Computed properties of CsScCuF6 (P312)

This crystal was modelled from CsScHgF6 (P312) by replacing Hg by Cu.

Method
Structure relaxed by r2SCAN in the program VASP. Relaxed separately: PBEsol (Quantum ESPRESSO) and the machine-learned potential SevenNet-0.

Computing times, on virtual CPUs of a shared Intel Xeon server
Method | k-points | One run
r2SCAN (VASP) | 7×7×6 | not given
PBEsol (Quantum ESPRESSO) | 7×7×6 | 2.8 min on 6 CPUs
HLE17 (VASP) | 7×7×6 | not given
SevenNet-0 | n/a | under 1 s on 1 CPU
One run is the wall time to compute the 9-atom cell from scratch, at fixed geometry with those k-points, plus any analysis of its bands, orbitals and charges, which differs between methods.

A machine-learned potential finds that this structure, once disturbed, distorts and gains at least 19 meV per atom. r2SCAN often misses the gap of magnetic compounds like this one. The density of states is a broadened average over interpolated bands, and can be 20% or more from the value at the Fermi level itself. The spins were started parallel, and another order may lie lower.

Structure
{"space_group": "P312 (No. 149)", "abc_angstrom": [5.458, 5.458, 6.468], "angles": [90, 90, 120], "sites": [["F", "6l", 0.3882, 0, 0.3256], ["Sc", "1f", 0.6667, 0.3333, 0.5], ["Cs", "1a", 0, 0, 0], ["Cu", "1d", 0.3333, 0.6667, 0.5]]}

Properties
Method | Formation energy (eV/atom) | Spin moment per atom (μB) | Volume per atom (Å³) | Density of states at E_F (states/eV per atom)
r2SCAN | −3.147 | 0.11 | 18.54 | 0.62
PBEsol | −2.879 | 0.11 | 18.25 | 0.61
SevenNet-0 | −2.871 | n/a | 18.99 | n/a

It has no band gap in r2SCAN, and the states at the Fermi level are mainly Cu d. The hybrid HSE06 in the program VASP has no result, as it failed a test of convergence.

Stability
At 0 K, SevenNet-0 finds it unstable, with imaginary vibration at the zone centre (down to 99i cm⁻¹).